Orthorhombic K2NiVF7 from first principles

The starting structure is that of Na2NiVF7 (Imma), with Na replaced by K.

VASP relaxed the atoms and the lattice in PBE+U, with PBE PAW potentials (F, K_sv, V_pv, Ni_pv), a 520 eV cutoff, Gaussian smearing of 0.05 eV, U = 3.25 eV on V d, U = 6.2 eV on Ni d and 4×4×4 k-points along the computed cell's own vectors. r2SCAN was run once at that geometry, with no U, from the same starting spins. The spins are collinear and spin–orbit coupling is left out, so no moment has an orbital part. An atom's moment is the part within a sphere round it, so the atoms' moments needn't add up to the cell's. In a test, such moments on V to Ni lay typically 0.2 to 0.4 μB from measured ordered moments. In a test, a search of spin orders like the one below ended with antiparallel spins for three in four known antiferromagnets, and with parallel ones for seven in eight ferromagnets.

Computing times, on virtual CPUs of a shared server
Method | k-points | Work | Runs | Total CPU time
PBE+U (VASP) | 4×4×4 | 1 cell of 22 atoms, relaxed | 4 | 8.3 h
r2SCAN (VASP) | 4×4×4 | 1 cell of 22 atoms, fixed geometry | 1 | 9.1 h
A total includes any relaxation, mostly from another method's geometry, and further runs for band edges, spin states, other properties or references, whose cells and meshes can differ.

The PBE+U formation energy is against the pure elements, each relaxed by the same method but with no U on V or Ni. It includes the fitted corrections of Wang et al. (2021) that the Materials Project uses: −0.462 eV for each F, −1.700 eV for each V and −2.541 eV for each Ni. In a test on known compounds, such values lay typically 0.05 eV per atom from measured enthalpies, and over 0.18 in one case of ten. It doesn't show whether the crystal is stable against other compounds.

The crystal is orthorhombic, Imma (No. 74), with a = 7.640 Å, b = 10.721 Å, c = 8.084 Å. These and the sites are of the conventional cell, and the computed one has 22 atoms.

Element | Site | Position | Spin moment in PBE+U (μB) | Spin moment in r2SCAN (μB)
F | 4e | 0, 1/4, 0.1579 | 0.04 | 0.06
F | 8h | 0, 0.0891, 0.7101 | 0.00 | 0.00
F | 16j | 0.3104, 0.1161, 0.0759 | 0.02 | 0.04
K | 4d | 1/4, 1/4, 3/4 | 0.00 | 0.00
K | 4a | 0, 0, 0 | 0.00 | 0.00
V | 4b | 0, 0, 1/2 | 1.91 | 1.87
Ni | 4c | 1/4, 1/4, 1/4 | 1.85 | 1.78

Net spin moment of the 22-atom cell: PBE+U gives 8.00 μB, r2SCAN gives 8.00 μB
Formation energy: PBE+U gives −2.984 eV/atom
Volume: PBE+U gives 15.05 Å³ per atom

In PBE+U the state given has parallel spins, and a gap at the computed k-points. Its spins started with sizes of 3 μB on V and 3 μB on Ni. The crystal was first relaxed from a start with parallel spins, and two other patterns of signs were then tried at that geometry. The first state is the one given. The nearest other had antiparallel spins that cancel, and lay within 1 meV per atom of Ni or V of it, above or below. So small a difference leaves the true order open. The relaxation kept the symmetry of the atoms and their starting spins. Any distortions of under 0.02 Å were then averaged out.